Relaxed structures: SrCaCu2O4

Biaxial strain was applied to SrCaCu2O4 in the (001) plane. Positive strain is tensile. The atoms and the rest of the lattice relaxed, so that the only stress is the imposed one.

SrCaCu2O4 (I4/mmm), -1% biaxial strain in the (001) plane, relaxed in PBE (Quantum ESPRESSO) (doubtful):
{"group": "I4/mmm", "cell": {"a": 5.484, "c": 6.725}, "sites": [["Ca", "2a", 0, 0, 0], ["Cu", "4d", 0, 0.5, 0.25], ["O", "8f", 0.25, 0.25, 0.25], ["Sr", "2b", 0, 0, 0.5]]}

SrCaCu2O4 (I4/mmm), -0.5% biaxial strain in the (001) plane, relaxed in PBE (Quantum ESPRESSO) (doubtful):
{"group": "I4/mmm", "cell": {"a": 5.511, "c": 6.71}, "sites": [["Ca", "2a", 0, 0, 0], ["Cu", "4d", 0, 0.5, 0.25], ["O", "8f", 0.25, 0.25, 0.25], ["Sr", "2b", 0, 0, 0.5]]}

SrCaCu2O4 (I4/mmm), +0.5% biaxial strain in the (001) plane, relaxed in PBE (Quantum ESPRESSO) (doubtful):
{"group": "I4/mmm", "cell": {"a": 5.567, "c": 6.682}, "sites": [["Ca", "2a", 0, 0, 0], ["Cu", "4d", 0, 0.5, 0.25], ["O", "8f", 0.25, 0.25, 0.25], ["Sr", "2b", 0, 0, 0.5]]}

SrCaCu2O4 (I4/mmm), +1% biaxial strain in the (001) plane, relaxed in PBE (Quantum ESPRESSO) (doubtful):
{"group": "I4/mmm", "cell": {"a": 5.594, "c": 6.669}, "sites": [["Ca", "2a", 0, 0, 0], ["Cu", "4d", 0, 0.5, 0.25], ["O", "8f", 0.25, 0.25, 0.25], ["Sr", "2b", 0, 0, 0.5]]}

SrCaCu2O4 (I4/mmm), +1% biaxial strain in the (001) plane, other dimensions held, relaxed in PBE (Quantum ESPRESSO) (doubtful):
{"group": "I4/mmm", "cell": {"a": 5.594, "c": 6.696}, "sites": [["Ca", "2a", 0, 0, 0], ["Cu", "4d", 0, 0.5, 0.25], ["O", "8f", 0.25, 0.25, 0.25], ["Sr", "2b", 0, 0, 0.5]]}
